Rb4PbCl6 (R-3c)

Rb4PbCl6 was derived from Cs4PbI6 (R-3c) by replacing I by Cl, then replacing Cs by Rb.

Method
We optimised the atoms and lattice with plane-wave PBE in VASP, keeping the symmetry. We then ran the hybrid HSE06@PBE (GPAW) on the result. For comparison we relaxed it with the machine-learned potential PET-MAD-S 1.6+D3(BJ).

Computing times, on virtual CPUs of a shared server
Method | k-points | One run
PBE (VASP) | 3×3×3 | not given
HSE06@PBE (GPAW) | 1×1×1 | 42 s on 6 CPUs
PET-MAD-S 1.6+D3(BJ) | n/a | under 1 s on 1 CPU
One run is the wall time to compute the 22-atom cell from scratch, at fixed geometry with those k-points, plus any analysis of its bands, orbitals and charges, which differs between methods.

The HSE06@PBE k-mesh misses a band edge, which was reached by a step of 0.10 eV along the PBE bands. Spin-orbit coupling is left out of the properties listed below, though the crystal holds Pb.

Structure
data_Rb4PbCl6
_symmetry_space_group_name_H-M 'R-3c'
_symmetry_Int_Tables_number 167
_cell_length_a 13.011
_cell_length_b 13.011
_cell_length_c 16.034
_cell_angle_alpha 90
_cell_angle_beta 90
_cell_angle_gamma 120
loop_
_atom_site_label
_atom_site_fract_x
_atom_site_fract_y
_atom_site_fract_z
Cl1 0.1949 0.0311 0.1055
Rb1 0 0 0.25
Rb2 0 0.3735 0.25
Pb1 0 0 0

Properties
Property | Method and value
Band gap (eV) | PBE gives 4.36, HSE06@PBE gives 5.38
Formation energy (eV/atom) | PBE gives −1.777, PET-MAD-S 1.6+D3(BJ) gives −2.091
Volume per atom (Å³) | PBE gives 35.62, PET-MAD-S 1.6+D3(BJ) gives 32.98
Bulk modulus (GPa) | PET-MAD-S 1.6+D3(BJ) gives 17
Harmonic-mean hole mass (m_e) | PBE gives 3.34

In PBE the valence edge is mainly Cl p and Pb s; the conduction edge is mainly Pb p and Cl p.

Stability
At 0 K, PET-MAD-S 1.6+D3(BJ) finds no imaginary vibration at the zone centre.